Relaxed structures: TiAl

Films of TiAl with (11-20) faces were cut to different thicknesses. Each has the bulk's composition, and bare surfaces. The in-plane lattice was held at the bulk's, and all atoms relaxed.

The (11-20) surface of TiAl (P-6m2), 5.8 Å film, relaxed in PBE (VASP):
8
Lattice="4.6449 0 0 0 4.9884 0 0 0 17.32" pbc="T T F"
Ti 2.322 2.396 6.567
Al 0 0.863 6.69
Al 0 3.366 7.86
Ti 2.322 0.026 8.082
Ti 2.322 2.52 9.238
Al 0 0.872 9.46
Al 0 3.357 10.63
Ti 2.322 4.89 10.753

The (11-20) surface of TiAl (P-6m2), 7.2 Å film, relaxed in PBE (VASP):
10
Lattice="4.6449 0 0 0 4.9884 0 0 0 18.76" pbc="T T F"
Ti 2.322 2.446 6.602
Al 0 0.846 6.673
Ti 2.322 0.008 8.022
Al 0 3.354 7.954
Al 0 0.855 9.38
Ti 2.322 2.462 9.38
Ti 2.322 0.008 10.738
Al 0 3.354 10.806
Al 0 0.846 12.087
Ti 2.322 2.446 12.158

The (11-20) surface of TiAl (P-6m2), 8.6 Å film, relaxed in PBE (VASP):
12
Lattice="4.6449 0 0 0 4.9884 0 0 0 20.2001" pbc="T T F"
Ti 2.322 2.456 6.563
Al 0 0.861 6.719
Al 0 3.343 7.911
Ti 2.322 0.015 8.033
Ti 2.322 2.459 9.27
Al 0 0.843 9.488
Al 0 3.337 10.712
Ti 2.322 4.953 10.93
Ti 2.322 2.51 12.167
Al 0 0.849 12.289
Al 0 3.355 13.481
Ti 2.322 4.95 13.637

The (11-20) surface of TiAl (P-6m2), 10.1 Å film, relaxed in PBE (VASP):
14
Lattice="4.6449 0 0 0 4.9884 0 0 0 21.6401" pbc="T T F"
Ti 2.322 2.47 6.551
Al 0 0.884 6.688
Al 0 3.362 7.937
Ti 2.322 0.025 8.011
Ti 2.322 2.495 9.249
Al 0 0.811 9.444
Al 0 3.289 10.82
Ti 2.322 4.884 10.82
Al 0 0.811 12.196
Ti 2.322 2.495 12.391
Ti 2.322 0.025 13.629
Al 0 3.362 13.703
Al 0 0.884 14.952
Ti 2.322 2.47 15.089
